Relaxed structures: C6H7NO3

In C6H7NO3, every O atom was replaced by S, Se or Te. Each began in the structure of C6H7NO3, and the atoms and the lattice relaxed within its symmetry.

C6H7NO3 (P21/m), relaxed in HSE06+D3 (VASP):
{"group": "P2_1/m", "cell": {"a": 5.809, "b": 6.301, "c": 8.725, "beta": 93.09}, "sites": [["C", "2e", 0.0688, 0.75, 0.7579], ["C", "2e", 0.1706, 0.75, 0.4698], ["C", "2e", 0.2268, 0.75, 0.6302], ["C", "2e", 0.2698, 0.25, 0.929], ["C", "2e", 0.3785, 0.75, 0.4067], ["C", "2e", 0.4374, 0.75, 0.2451], ["H", "2e", 0.0017, 0.75, 0.4123], ["H", "2e", 0.0831, 0.25, 0.9199], ["H", "2e", 0.1669, 0.75, 0.8677], ["H", "4f", 0.0431, 0.1109, 0.2488], ["H", "4f", 0.3347, 0.1087, 0.9887], ["N", "2e", 0.4509, 0.75, 0.658], ["O", "2e", 0.2903, 0.75, 0.1406], ["O", "2e", 0.3382, 0.25, 0.7729], ["O", "2e", 0.4515, 0.25, 0.4828]]}

C6H7NO3 (P21/m), relaxed in rVV10 (our DFT code):
{"group": "P2_1/m", "cell": {"a": 5.795, "b": 6.111, "c": 8.704, "beta": 93.33}, "sites": [["C", "2e", 0.0617, 0.75, 0.7599], ["C", "2e", 0.1695, 0.75, 0.4707], ["C", "2e", 0.2235, 0.75, 0.6327], ["C", "2e", 0.2655, 0.25, 0.9323], ["C", "2e", 0.3803, 0.75, 0.4077], ["C", "2e", 0.4396, 0.75, 0.2454], ["H", "2e", 0.0004, 0.25, 0.5886], ["H", "2e", 0.0772, 0.25, 0.9232], ["H", "2e", 0.1591, 0.75, 0.8716], ["H", "4f", 0.0513, 0.1055, 0.2478], ["H", "4f", 0.3329, 0.1031, 0.9913], ["N", "2e", 0.4503, 0.75, 0.6648], ["O", "2e", 0.2912, 0.75, 0.1388], ["O", "2e", 0.3316, 0.25, 0.7721], ["O", "2e", 0.4464, 0.25, 0.4798]]}

C6H7NO3 (P21/m), relaxed in r2SCAN+D3(BJ) (our DFT code):
{"group": "P2_1/m", "cell": {"a": 5.788, "b": 6.095, "c": 8.728, "beta": 92.33}, "sites": [["C", "2e", 0.0644, 0.75, 0.7598], ["C", "2e", 0.1704, 0.75, 0.4715], ["C", "2e", 0.2244, 0.75, 0.6314], ["C", "2e", 0.2647, 0.25, 0.9304], ["C", "2e", 0.3805, 0.75, 0.4074], ["C", "2e", 0.4413, 0.75, 0.2459], ["H", "2e", 0.0019, 0.75, 0.4142], ["H", "2e", 0.0776, 0.25, 0.9231], ["H", "2e", 0.1621, 0.75, 0.8689], ["H", "4f", 0.0478, 0.1061, 0.2462], ["H", "4f", 0.3309, 0.1039, 0.9887], ["N", "2e", 0.4496, 0.75, 0.6597], ["O", "2e", 0.2955, 0.75, 0.1418], ["O", "2e", 0.3323, 0.25, 0.7725], ["O", "2e", 0.4494, 0.25, 0.483]]}

C6H7NS3 (P21/m), relaxed in rVV10 (our DFT code):
{"group": "P2_1/m", "cell": {"a": 6.336, "b": 6.771, "c": 9.374, "beta": 93.52}, "sites": [["C", "2e", 0.0635, 0.75, 0.7033], ["C", "2e", 0.179, 0.75, 0.4425], ["C", "2e", 0.2251, 0.75, 0.5929], ["C", "2e", 0.3612, 0.75, 0.3676], ["C", "2e", 0.3787, 0.75, 0.2127], ["C", "2e", 0.3847, 0.25, 0.0295], ["H", "2e", 0.0209, 0.75, 0.3904], ["H", "2e", 0.1418, 0.75, 0.8108], ["H", "2e", 0.2229, 0.25, 0.0642], ["H", "4f", 0.0387, 0.1187, 0.3079], ["H", "4f", 0.4694, 0.1187, 0.0698], ["N", "2e", 0.4312, 0.75, 0.6347], ["S", "2e", 0.1674, 0.75, 0.0985], ["S", "2e", 0.359, 0.25, 0.8359], ["S", "2e", 0.4241, 0.25, 0.5074]]}

C6H7NS3 (P21/m), relaxed in r2SCAN+D3(BJ) (our DFT code):
{"group": "P2_1/m", "cell": {"a": 6.356, "b": 6.781, "c": 9.353, "beta": 93.23}, "sites": [["C", "2e", 0.0678, 0.75, 0.703], ["C", "2e", 0.1815, 0.75, 0.4426], ["C", "2e", 0.2273, 0.75, 0.5923], ["C", "2e", 0.3628, 0.75, 0.368], ["C", "2e", 0.3806, 0.75, 0.2133], ["C", "2e", 0.3847, 0.25, 0.0272], ["H", "2e", 0.0252, 0.75, 0.3908], ["H", "2e", 0.1458, 0.75, 0.8095], ["H", "2e", 0.2244, 0.25, 0.062], ["H", "4f", 0.0334, 0.1199, 0.3078], ["H", "4f", 0.4683, 0.1198, 0.0672], ["N", "2e", 0.4315, 0.75, 0.6326], ["S", "2e", 0.1722, 0.75, 0.1002], ["S", "2e", 0.3606, 0.25, 0.8355], ["S", "2e", 0.4263, 0.25, 0.5082]]}

C6H7NSe3 (P21/m), relaxed in rVV10 (our DFT code):
{"group": "P2_1/m", "cell": {"a": 6.604, "b": 6.911, "c": 9.607, "beta": 93.82}, "sites": [["C", "2e", 0.0617, 0.75, 0.6899], ["C", "2e", 0.1858, 0.75, 0.44], ["C", "2e", 0.2255, 0.75, 0.5882], ["C", "2e", 0.3566, 0.75, 0.3639], ["C", "2e", 0.3721, 0.75, 0.2145], ["C", "2e", 0.3947, 0.25, 0.0414], ["H", "2e", 0.0331, 0.75, 0.3893], ["H", "2e", 0.1299, 0.75, 0.7971], ["H", "2e", 0.2425, 0.25, 0.08], ["H", "4f", 0.0355, 0.1211, 0.3244], ["H", "4f", 0.4791, 0.1207, 0.0758], ["N", "2e", 0.4175, 0.75, 0.6397], ["Se", "2e", 0.1508, 0.75, 0.0899], ["Se", "2e", 0.353, 0.25, 0.8366], ["Se", "2e", 0.4132, 0.25, 0.5049]]}

C6H7NSe3 (P21/m), relaxed in r2SCAN+D3(BJ) (our DFT code):
{"group": "P2_1/m", "cell": {"a": 6.634, "b": 6.922, "c": 9.584, "beta": 93.58}, "sites": [["C", "2e", 0.0713, 0.75, 0.6903], ["C", "2e", 0.193, 0.75, 0.4407], ["C", "2e", 0.2327, 0.75, 0.5882], ["C", "2e", 0.3631, 0.75, 0.3653], ["C", "2e", 0.3784, 0.75, 0.2158], ["C", "2e", 0.3922, 0.25, 0.0375], ["H", "2e", 0.0425, 0.75, 0.39], ["H", "2e", 0.1394, 0.75, 0.7965], ["H", "2e", 0.2415, 0.25, 0.0761], ["H", "4f", 0.0249, 0.1223, 0.3238], ["H", "4f", 0.4753, 0.1218, 0.0721], ["N", "2e", 0.4229, 0.75, 0.6378], ["Se", "2e", 0.1611, 0.75, 0.0937], ["Se", "2e", 0.3527, 0.25, 0.8357], ["Se", "2e", 0.4124, 0.25, 0.5052]]}

C6H7NTe3 (P21/m), unstable to distortion according to a learned potential, relaxed in rVV10 (our DFT code):
{"group": "P2_1/m", "cell": {"a": 7.106, "b": 7.086, "c": 9.797, "beta": 92.42}, "sites": [["C", "2e", 0.0475, 0.75, 0.664], ["C", "2e", 0.1938, 0.75, 0.4281], ["C", "2e", 0.2153, 0.75, 0.5745], ["C", "2e", 0.3551, 0.75, 0.3524], ["C", "2e", 0.3756, 0.75, 0.208], ["C", "2e", 0.3855, 0.25, 0.067], ["H", "2e", 0.0542, 0.75, 0.3767], ["H", "2e", 0.0969, 0.75, 0.7714], ["H", "2e", 0.2458, 0.25, 0.1102], ["H", "4f", 0.0405, 0.124, 0.3552], ["H", "4f", 0.4649, 0.1235, 0.097], ["N", "2e", 0.3836, 0.75, 0.6382], ["Te", "2e", 0.1508, 0.75, 0.0668], ["Te", "2e", 0.3375, 0.25, 0.8475], ["Te", "2e", 0.414, 0.25, 0.5018]]}

C6H7NTe3 (P21/m), unstable to distortion according to a learned potential, relaxed in r2SCAN+D3(BJ) (our DFT code):
{"group": "P2_1/m", "cell": {"a": 7.117, "b": 7.125, "c": 9.873, "beta": 93.55}, "sites": [["C", "2e", 0.0643, 0.75, 0.6669], ["C", "2e", 0.2022, 0.75, 0.4335], ["C", "2e", 0.2278, 0.75, 0.5782], ["C", "2e", 0.3612, 0.75, 0.3599], ["C", "2e", 0.3775, 0.75, 0.2163], ["C", "2e", 0.3924, 0.25, 0.0521], ["H", "2e", 0.0628, 0.75, 0.3822], ["H", "2e", 0.1163, 0.75, 0.7728], ["H", "2e", 0.2548, 0.25, 0.0943], ["H", "4f", 0.0236, 0.1258, 0.3521], ["H", "4f", 0.4717, 0.1252, 0.0829], ["N", "2e", 0.3971, 0.75, 0.6396], ["Te", "2e", 0.1524, 0.75, 0.0789], ["Te", "2e", 0.3424, 0.25, 0.8374], ["Te", "2e", 0.4089, 0.25, 0.4972]]}
